Relaxed structures: BaPbHf2O6

A uniaxial stress strained BaPbHf2O6 along [001]. Positive strain is tensile. Indices refer to the conventional cell of the ordered crystal (Pmm2). The atoms and the rest of the lattice relaxed, so that the only stress is the imposed one.

BaPbHf2O6 (Pmm2), relaxed in SCAN (VASP):
{"group": "Pmm2", "cell": {"a": 4.134, "b": 8.254, "c": 4.151}, "sites": [["Ba", "1d", 0.5, 0.5, 0.4209], ["Hf", "2g", 0, 0.2487, 0.9187], ["O", "1a", 0, 0, 0.9766], ["O", "1b", 0, 0.5, 0.935], ["O", "2g", 0, 0.2559, 0.4361], ["O", "2h", 0.5, 0.2436, 0.9545], ["Pb", "1c", 0.5, 0, 0.3291]]}

BaPbHf2O6 (Pmm2), +0.8% uniaxial strain along [001], relaxed in PBEsol (VASP):
{"group": "Pmm2", "cell": {"a": 4.126, "b": 8.243, "c": 4.18}, "sites": [["Ba", "1d", 0.5, 0.5, 0.4188], ["Hf", "2g", 0, 0.2496, 0.9181], ["O", "1a", 0, 0, 0.9761], ["O", "1b", 0, 0.5, 0.9358], ["O", "2g", 0, 0.2571, 0.4347], ["O", "2h", 0.5, 0.2461, 0.9551], ["Pb", "1c", 0.5, 0, 0.3334]]}

BaPbHf2O6 (Pmm2), +0.8% uniaxial strain along [001], relaxed in SCAN (VASP):
{"group": "Pmm2", "cell": {"a": 4.125, "b": 8.236, "c": 4.185}, "sites": [["Ba", "1d", 0.5, 0.5, 0.419], ["Hf", "2g", 0, 0.2487, 0.9157], ["O", "1a", 0, 0, 0.9785], ["O", "1b", 0, 0.5, 0.936], ["O", "2g", 0, 0.2556, 0.4374], ["O", "2h", 0.5, 0.2437, 0.9562], ["Pb", "1c", 0.5, 0, 0.3278]]}

BaPbHf2O6 (Pmm2), +0.8% uniaxial strain along [001], relaxed in PBE (SIESTA):
{"group": "Pmm2", "cell": {"a": 4.182, "b": 8.354, "c": 4.238}, "sites": [["Ba", "1d", 0.5, 0.5, 0.4185], ["Hf", "2g", 0, 0.2491, 0.917], ["O", "1a", 0, 0, 0.9714], ["O", "1b", 0, 0.5, 0.9355], ["O", "2g", 0, 0.2546, 0.4356], ["O", "2h", 0.5, 0.2473, 0.9531], ["Pb", "1c", 0.5, 0, 0.3432]]}

BaPbHf2O6 (Pmm2), +1.6% uniaxial strain along [001], relaxed in PBEsol (VASP):
{"group": "Pmm2", "cell": {"a": 4.118, "b": 8.227, "c": 4.214}, "sites": [["Ba", "1d", 0.5, 0.5, 0.416], ["Hf", "2g", 0, 0.2496, 0.9157], ["O", "1a", 0, 0, 0.9778], ["O", "1b", 0, 0.5, 0.937], ["O", "2g", 0, 0.2568, 0.436], ["O", "2h", 0.5, 0.2462, 0.9569], ["Pb", "1c", 0.5, 0, 0.3319]]}

BaPbHf2O6 (Pmm2), +1.6% uniaxial strain along [001], relaxed in SCAN (VASP):
{"group": "Pmm2", "cell": {"a": 4.116, "b": 8.219, "c": 4.218}, "sites": [["Ba", "1d", 0.5, 0.5, 0.4169], ["Hf", "2g", 0, 0.2487, 0.9125], ["O", "1a", 0, 0, 0.9806], ["O", "1b", 0, 0.5, 0.9371], ["O", "2g", 0, 0.2553, 0.439], ["O", "2h", 0.5, 0.2438, 0.9579], ["Pb", "1c", 0.5, 0, 0.3266]]}

BaPbHf2O6 (Pmm2), +1.6% uniaxial strain along [001], relaxed in PBE (SIESTA):
{"group": "Pmm2", "cell": {"a": 4.174, "b": 8.339, "c": 4.271}, "sites": [["Ba", "1d", 0.5, 0.5, 0.4161], ["Hf", "2g", 0, 0.2491, 0.9147], ["O", "1a", 0, 0, 0.9731], ["O", "1b", 0, 0.5, 0.9365], ["O", "2g", 0, 0.2544, 0.4372], ["O", "2h", 0.5, 0.2474, 0.9547], ["Pb", "1c", 0.5, 0, 0.3411]]}

BaPbHf2O6 (Pmm2), +2.4% uniaxial strain along [001], relaxed in PBEsol (VASP):
{"group": "Pmm2", "cell": {"a": 4.11, "b": 8.212, "c": 4.247}, "sites": [["Ba", "1d", 0.5, 0.5, 0.4126], ["Hf", "2g", 0, 0.2496, 0.9128], ["O", "1a", 0, 0, 0.9796], ["O", "1b", 0, 0.5, 0.9385], ["O", "2g", 0, 0.2567, 0.4376], ["O", "2h", 0.5, 0.2462, 0.959], ["Pb", "1c", 0.5, 0, 0.3303]]}

BaPbHf2O6 (Pmm2), +2.4% uniaxial strain along [001], relaxed in SCAN (VASP):
{"group": "Pmm2", "cell": {"a": 4.108, "b": 8.202, "c": 4.251}, "sites": [["Ba", "1d", 0.5, 0.5, 0.4151], ["Hf", "2g", 0, 0.2487, 0.9095], ["O", "1a", 0, 0, 0.9823], ["O", "1b", 0, 0.5, 0.938], ["O", "2g", 0, 0.2552, 0.4408], ["O", "2h", 0.5, 0.2439, 0.9596], ["Pb", "1c", 0.5, 0, 0.3249]]}

BaPbHf2O6 (Pmm2), +2.4% uniaxial strain along [001], relaxed in PBE (SIESTA):
{"group": "Pmm2", "cell": {"a": 4.166, "b": 8.323, "c": 4.305}, "sites": [["Ba", "1d", 0.5, 0.5, 0.4128], ["Hf", "2g", 0, 0.2492, 0.9116], ["O", "1a", 0, 0, 0.9754], ["O", "1b", 0, 0.5, 0.938], ["O", "2g", 0, 0.2544, 0.4391], ["O", "2h", 0.5, 0.2474, 0.9569], ["Pb", "1c", 0.5, 0, 0.3387]]}

BaPbHf2O6 (Pmm2), +2.4% uniaxial strain along [001], other dimensions held, relaxed in PBEsol (VASP):
{"group": "Pmm2", "cell": {"a": 4.134, "b": 8.258, "c": 4.247}, "sites": [["Ba", "1d", 0.5, 0.5, 0.4137], ["Hf", "2g", 0, 0.2499, 0.9144], ["O", "1a", 0, 0, 0.9787], ["O", "1b", 0, 0.5, 0.9385], ["O", "2g", 0, 0.2574, 0.4385], ["O", "2h", 0.5, 0.2461, 0.9587], ["Pb", "1c", 0.5, 0, 0.326]]}

BaPbHf2O6 (Pmm2), +2.4% uniaxial strain along [001], other dimensions held, relaxed in SCAN (VASP):
{"group": "Pmm2", "cell": {"a": 4.133, "b": 8.253, "c": 4.251}, "sites": [["Ba", "1d", 0.5, 0.5, 0.4157], ["Hf", "2g", 0, 0.249, 0.9111], ["O", "1a", 0, 0, 0.9813], ["O", "1b", 0, 0.5, 0.9382], ["O", "2g", 0, 0.2561, 0.442], ["O", "2h", 0.5, 0.2438, 0.9593], ["Pb", "1c", 0.5, 0, 0.3202]]}

BaPbHf2O6 (Pmm2), +2.4% uniaxial strain along [001], other dimensions held, relaxed in PBE (SIESTA):
{"group": "Pmm2", "cell": {"a": 4.19, "b": 8.37, "c": 4.305}, "sites": [["Ba", "1d", 0.5, 0.5, 0.4138], ["Hf", "2g", 0, 0.2494, 0.9129], ["O", "1a", 0, 0, 0.9747], ["O", "1b", 0, 0.5, 0.9381], ["O", "2g", 0, 0.2551, 0.4398], ["O", "2h", 0.5, 0.2473, 0.9566], ["Pb", "1c", 0.5, 0, 0.3349]]}
